Relaxed structures: YScInN3

In YScInN3, every In atom was replaced by Al or Ga. Each began in the structure of YScInN3, and the atoms and the lattice relaxed within its symmetry.

YScGaN3 (P3m1), relaxed in r2SCAN (VASP):
{"group": "P3m1", "cell": {"a": 3.248, "c": 7.752}, "sites": [["Ga", "1b", "1/3", "2/3", 0.9949], ["N", "1a", 0, 0, 0.1424], ["N", "1b", "1/3", "2/3", 0.5123], ["N", "1c", "2/3", "1/3", 0.8414], ["Sc", "1a", 0, 0, 0.6823], ["Y", "1c", "2/3", "1/3", 0.3267]]}

YScGaN3 (P3m1), held on the lattice of YScInN3, relaxed in r2SCAN (VASP):
{"group": "P3m1", "cell": {"a": 3.339, "c": 8.016}, "sites": [["Ga", "1b", "1/3", "2/3", 0.9965], ["N", "1a", 0, 0, 0.1439], ["N", "1b", "1/3", "2/3", 0.5101], ["N", "1c", "2/3", "1/3", 0.8389], ["Sc", "1a", 0, 0, 0.6822], ["Y", "1c", "2/3", "1/3", 0.3285]]}
